Relaxed structures: SnO2

The amount of In in a sheet of SnO2 was varied, by putting it in place of one Sn atom in cells of 36, 21 and 12 atoms. In each cell the atoms and the in-plane lattice relaxed.

In substituting for Sn in a sheet of SnO2, 8.33% In, spin-polarized, relaxed in PBE (GPAW):
36
Lattice="9.6909 -5.5951 0 0 11.1901 0 0 0 15.0231" pbc="T T F"
O 8.018 -4.629 6.499
O 3.242 -1.872 6.5
O 6.457 -1.857 6.506
O 4.854 0.932 6.506
O 8.071 0.926 6.506
O 1.673 0.966 6.499
O 0 3.744 6.5
O 3.234 3.738 6.506
O 6.449 3.723 6.5
O 1.62 6.521 6.506
O 4.837 6.527 6.506
O 0 9.259 6.499
Sn 4.845 -2.798 7.512
Sn 8.07 -2.787 7.512
In 0 0 7.512
Sn 3.242 0 7.512
Sn 6.461 0 7.512
Sn 1.621 2.808 7.512
Sn 4.845 2.798 7.512
Sn 8.07 2.787 7.512
Sn 0 5.595 7.512
Sn 3.23 5.595 7.512
Sn 6.449 5.595 7.512
Sn 1.621 8.382 7.512
O 6.449 -3.723 8.523
O 1.673 -0.966 8.524
O 4.854 -0.932 8.517
O 8.071 -0.926 8.517
O 0 1.931 8.524
O 3.242 1.872 8.523
O 6.457 1.857 8.517
O 8.018 4.629 8.524
O 1.62 4.669 8.517
O 4.837 4.664 8.517
O 0 7.446 8.523
O 3.234 7.453 8.517

In substituting for Sn in a sheet of SnO2, 14.3% In, spin-polarized, relaxed in PBE (GPAW):
21
Lattice="6.478 5.6101 0 -8.0975 2.8051 0 0 0 15.0231" pbc="T T F"
O -1.675 0.975 6.503
O -3.239 3.74 6.522
O -0.001 3.743 6.496
O 3.237 3.738 6.496
O -6.415 3.768 6.503
O -1.627 6.477 6.503
O 1.622 6.544 6.496
In 0 0 7.512
Sn -4.849 2.801 7.522
Sn -1.62 2.815 7.522
Sn 1.628 2.811 7.501
Sn -3.248 5.604 7.522
Sn 0.001 5.6 7.501
Sn 3.23 5.615 7.501
O -3.242 1.871 8.527
O 0.007 1.938 8.52
O 4.796 4.647 8.52
O -4.857 4.677 8.527
O -1.619 4.672 8.527
O 1.62 4.675 8.501
O 0.055 7.44 8.52

In substituting for Sn in a sheet of SnO2, 25% In, spin-polarized, relaxed in PBE (GPAW):
12
Lattice="6.503 0 0 -3.2515 5.6317 0 0 0 15.0231" pbc="T T F"
O 1.677 0.968 6.507
O 4.826 0.968 6.507
O 3.251 3.695 6.507
O 0 3.755 6.486
In 0 0 7.512
Sn 3.251 0 7.512
Sn -1.626 2.816 7.512
Sn 1.626 2.816 7.512
O 0 1.937 8.516
O 3.251 1.877 8.538
O -1.574 4.663 8.516
O 1.574 4.663 8.516
